Relaxed structures: NaInS2

In NaInS2, every In atom was replaced by Sc, Ti or Y. Each began in the structure of NaInS2, and the atoms and the lattice relaxed within its symmetry.

NaInS2 (R-3m), relaxed in r2SCAN+rVV10 (VASP):
{"group": "R-3m", "cell": {"a": 3.806, "c": 19.734}, "sites": [["In", "3a", 0, 0, 0], ["Na", "3b", 0, 0, 0.5], ["S", "6c", 0, 0, 0.2591]]}

NaScS2 (R-3m), relaxed in LDA (GPAW):
{"group": "R-3m", "cell": {"a": 3.679, "c": 19.315}, "sites": [["Na", "3b", 0, 0, 0.5], ["S", "6c", 0, 0, 0.2604], ["Sc", "3a", 0, 0, 0]]}

NaYS2 (R-3m), relaxed in r2SCAN+rVV10 (VASP):
{"group": "R-3m", "cell": {"a": 3.959, "c": 19.677}, "sites": [["Na", "3b", 0, 0, 0.5], ["S", "6c", 0, 0, 0.2563], ["Y", "3a", 0, 0, 0]]}

NaYS2 (R-3m), held on the lattice of NaInS2, relaxed in PBEsol (VASP):
{"group": "R-3m", "cell": {"a": 3.8, "c": 19.892}, "sites": [["Na", "3b", 0, 0, 0.5], ["S", "6c", 0, 0, 0.2557], ["Y", "3a", 0, 0, 0]]}

NaYS2 (R-3m), held on the lattice of NaInS2, relaxed in LDA (GPAW):
{"group": "R-3m", "cell": {"a": 3.758, "c": 19.53}, "sites": [["Na", "3b", 0, 0, 0.5], ["S", "6c", 0, 0, 0.2547], ["Y", "3a", 0, 0, 0]]}
